Relaxed structures: GeSiO4

In GeSiO4, one Si atom in 4 was replaced by B or Sb. All runs used one cell of 24 atoms, in which the atoms and the lattice relaxed.

B substituting for Si in GeSiO4 (Cmmm), 1 in 4, spin-polarized, relaxed in PBE (VASP):
24
Lattice="-4.3848 0 4.3488 4.4647 0 4.4271 0.04 5.5971 4.388" pbc="T T T"
O 0.753 1.398 3.532
Ge -0.01 0.01 4.348
Ge -0.01 2.786 4.348
Ge 0.075 5.585 4.459
O -0.92 4.173 5.226
O 3.582 1.398 5.34
O -0.933 1.398 5.371
O -3.068 2.97 5.696
O 1.356 5.423 5.735
O 1.407 0.035 5.774
O 1.407 2.76 5.774
Si -2.236 4.191 6.502
Si 2.189 4.201 6.541
Si 2.247 1.398 6.579
B -1.261 1.398 6.725
O -1.279 0.118 7.359
O -1.279 2.677 7.359
O 3.03 2.83 7.396
O -1.394 5.562 7.357
O -3.479 4.172 7.828
O 0.972 1.398 7.926
O 0.945 4.221 7.868
Ge 0.115 2.808 8.847
O -0.88 4.219 9.614
